Computed properties of Al2In4SbAs4P (P1)

This crystal was derived from InP (P63mc) by replacing 66.7% of the P by As in an ordered pattern, then replacing 50% of the P by Sb in an ordered pattern, then replacing 33.3% of the In by Al in an ordered pattern.

The DFT code relaxed the cell in PBEsol, with the DFT code's soft PAW datasets, plane waves to 420 eV, Gaussian smearing of 0.02 eV. A copy was also relaxed with the machine-learned potential SevenNet-0.

Computing times, on virtual CPUs of a shared Intel Xeon (Granite Rapids) server
Method | k-points | One run
PBEsol | 4×4×3 | 3.4 min on 2 CPUs
SevenNet-0 | n/a | under 1 s on 1 CPU
One run is the wall time to compute the 12-atom cell from scratch, at fixed geometry with those k-points, plus any analysis of its bands, orbitals and charges, which differs between methods.

The formation energy's elemental references include orthorhombic P.

data_Al2In4SbAs4P
_symmetry_space_group_name_H-M 'P1'
_symmetry_Int_Tables_number 1
_cell_length_a 6.955
_cell_length_b 7.283
_cell_length_c 7.293
_cell_angle_alpha 119.75
_cell_angle_beta 90.11
_cell_angle_gamma 90.04
loop_
_atom_site_label
_atom_site_fract_x
_atom_site_fract_y
_atom_site_fract_z
Sb1 0.1443 0.0158 0.6841
As1 0.1177 0.6516 0.9979
As2 0.1177 0.3379 0.3205
P1 0.6171 0.6768 0.6663
As3 0.6405 0.3199 0.9875
As4 0.6175 0.9987 0.3446
Al1 0.5254 0.9938 0.6701
In1 0.4976 0.6612 0.9923
In2 0.4976 0.3405 0.3355
In3 0.9841 0.6577 0.666
Al2 0.9949 0.3464 0.0124
In4 0.9956 0 0.3226

Property | PBEsol | SevenNet-0
Band gap (eV) | 0.27 | n/a
Formation energy (eV/atom) | −0.229 | −0.287
Volume per atom (Å³) | 26.73 | 27.87
Bulk modulus (GPa) | 60 | 49

The PBEsol gap is so narrow that the bands may be crossed or inverted. The tight-binding model GFN1-xTB has no result, as it failed a test of convergence.

At 0 K, PBEsol finds no imaginary vibration at the zone centre. Its PBEsol energy of mixing from In6SbAs4P and Al6SbAs4P in the Cm structure is +4 meV/atom.